Relaxed structures: InTi3Bi5

In InTi3Bi5, every Ti atom was replaced by Zr, Hf or Ta. Each began in the structure of InTi3Bi5, and the atoms and the lattice relaxed within its symmetry.

InTi3Bi5 (P6/mmm), unstable to distortion according to a learned potential, relaxed in PBEsol (VASP):
{"group": "P6/mmm", "cell": {"a": 5.676, "c": 8.746}, "sites": [["Bi", "1a", 0, 0, 0], ["Bi", "4h", "1/3", "2/3", 0.2833], ["In", "1b", 0, 0, 0.5], ["Ti", "3f", 0, 0.5, 0]]}

InZr3Bi5 (P6/mmm), unstable to distortion according to a learned potential, relaxed in PBEsol (VASP):
{"group": "P6/mmm", "cell": {"a": 5.976, "c": 8.82}, "sites": [["Bi", "1a", 0, 0, 0], ["Bi", "4h", "1/3", "2/3", 0.295], ["In", "1b", 0, 0, 0.5], ["Zr", "3f", 0, 0.5, 0]]}

InHf3Bi5 (P6/mmm), unstable to distortion according to a learned potential, relaxed in PBEsol (VASP):
{"group": "P6/mmm", "cell": {"a": 5.948, "c": 8.784}, "sites": [["Bi", "1a", 0, 0, 0], ["Bi", "4h", "1/3", "2/3", 0.2929], ["Hf", "3f", 0, 0.5, 0], ["In", "1b", 0, 0, 0.5]]}

InTa3Bi5 (P6/mmm), relaxed in PBEsol (VASP):
{"group": "P6/mmm", "cell": {"a": 5.759, "c": 8.756}, "sites": [["Bi", "1a", 0, 0, 0], ["Bi", "4h", "1/3", "2/3", 0.2863], ["In", "1b", 0, 0, 0.5], ["Ta", "3f", 0, 0.5, 0]]}

InTa3Bi5 (P6/mmm), held on the lattice of InTi3Bi5, relaxed in r2SCAN (VASP):
{"group": "P6/mmm", "cell": {"a": 5.751, "c": 9.032}, "sites": [["Bi", "1a", 0, 0, 0], ["Bi", "4h", "1/3", "2/3", 0.2791], ["In", "1b", 0, 0, 0.5], ["Ta", "3f", 0, 0.5, 0]]}

InTa3Bi5 (P6/mmm), held on the lattice of InTi3Bi5, relaxed in PBEsol (VASP):
{"group": "P6/mmm", "cell": {"a": 5.676, "c": 8.747}, "sites": [["Bi", "1a", 0, 0, 0], ["Bi", "4h", "1/3", "2/3", 0.2888], ["In", "1b", 0, 0, 0.5], ["Ta", "3f", 0, 0.5, 0]]}
